Relaxed structures: TiWSi4

A uniaxial stress strained TiWSi4 along [001]. Positive strain is tensile. Indices refer to the conventional cell of the ordered crystal (Amm2). The atoms and the rest of the lattice relaxed, so that the only stress is the imposed one.

TiWSi4 (Amm2), unstable to distortion according to a learned potential, relaxed in r2SCAN (VASP):
{"group": "Amm2", "cell": {"a": 3.843, "b": 3.374, "c": 12.893}, "sites": [["Si", "2a", 0, 0, 0.2452], ["Si", "2a", 0, 0, 0.5588], ["Si", "2b", 0.5, 0, 0.4382], ["Si", "2b", 0.5, 0, 0.7589], ["Ti", "2b", 0.5, 0, 0.102], ["W", "2a", 0, 0, 0.8968]]}

TiWSi4 (Amm2), -1.2% uniaxial strain along [001], relaxed in r2SCAN (VASP):
{"group": "Amm2", "cell": {"a": 3.866, "b": 3.376, "c": 12.737}, "sites": [["Si", "2a", 0, 0, 0.4406], ["Si", "2a", 0, 0, 0.7549], ["Si", "2b", 0.5, 0, 0.2406], ["Si", "2b", 0.5, 0, 0.5625], ["Ti", "2b", 0.5, 0, 0.8989], ["W", "2a", 0, 0, 0.1024]]}

TiWSi4 (Amm2), -1.2% uniaxial strain along [001], relaxed in PBEsol (VASP):
{"group": "Amm2", "cell": {"a": 3.889, "b": 3.354, "c": 12.603}, "sites": [["Si", "2a", 0, 0, 0.2442], ["Si", "2a", 0, 0, 0.5616], ["Si", "2b", 0.5, 0, 0.4362], ["Si", "2b", 0.5, 0, 0.7594], ["Ti", "2b", 0.5, 0, 0.1001], ["W", "2a", 0, 0, 0.8986]]}

TiWSi4 (Amm2), -2.4% uniaxial strain along [001], relaxed in r2SCAN (VASP):
{"group": "Amm2", "cell": {"a": 3.882, "b": 3.382, "c": 12.583}, "sites": [["Si", "2a", 0, 0, 0.2449], ["Si", "2a", 0, 0, 0.5602], ["Si", "2b", 0.5, 0, 0.4368], ["Si", "2b", 0.5, 0, 0.7596], ["Ti", "2b", 0.5, 0, 0.1004], ["W", "2a", 0, 0, 0.8982]]}

TiWSi4 (Amm2), -2.4% uniaxial strain along [001], relaxed in PBEsol (VASP):
{"group": "Amm2", "cell": {"a": 3.904, "b": 3.361, "c": 12.45}, "sites": [["Si", "2a", 0, 0, 0.244], ["Si", "2a", 0, 0, 0.5624], ["Si", "2b", 0.5, 0, 0.4356], ["Si", "2b", 0.5, 0, 0.7595], ["Ti", "2b", 0.5, 0, 0.0994], ["W", "2a", 0, 0, 0.8992]]}

TiWSi4 (Amm2), -3.6% uniaxial strain along [001], relaxed in r2SCAN (VASP):
{"group": "Amm2", "cell": {"a": 3.896, "b": 3.389, "c": 12.428}, "sites": [["Si", "2a", 0, 0, 0.2447], ["Si", "2a", 0, 0, 0.561], ["Si", "2b", 0.5, 0, 0.4361], ["Si", "2b", 0.5, 0, 0.7597], ["Ti", "2b", 0.5, 0, 0.0997], ["W", "2a", 0, 0, 0.8988]]}

TiWSi4 (Amm2), -3.6% uniaxial strain along [001], relaxed in PBEsol (VASP):
{"group": "Amm2", "cell": {"a": 3.92, "b": 3.368, "c": 12.297}, "sites": [["Si", "2a", 0, 0, 0.4367], ["Si", "2a", 0, 0, 0.7562], ["Si", "2b", 0.5, 0, 0.2404], ["Si", "2b", 0.5, 0, 0.5651], ["Ti", "2b", 0.5, 0, 0.9014], ["W", "2a", 0, 0, 0.1002]]}

TiWSi4 (Amm2), -3.6% uniaxial strain along [001], other dimensions held, relaxed in r2SCAN (VASP):
{"group": "Amm2", "cell": {"a": 3.844, "b": 3.373, "c": 12.428}, "sites": [["Si", "2a", 0, 0, 0.2445], ["Si", "2a", 0, 0, 0.5618], ["Si", "2b", 0.5, 0, 0.4363], ["Si", "2b", 0.5, 0, 0.7588], ["Ti", "2b", 0.5, 0, 0.0999], ["W", "2a", 0, 0, 0.8986]]}

TiWSi4 (Amm2), -3.6% uniaxial strain along [001], other dimensions held, relaxed in PBEsol (VASP):
{"group": "Amm2", "cell": {"a": 3.873, "b": 3.348, "c": 12.297}, "sites": [["Si", "2a", 0, 0, 0.2436], ["Si", "2a", 0, 0, 0.5639], ["Si", "2b", 0.5, 0, 0.4351], ["Si", "2b", 0.5, 0, 0.7589], ["Ti", "2b", 0.5, 0, 0.0989], ["W", "2a", 0, 0, 0.8996]]}
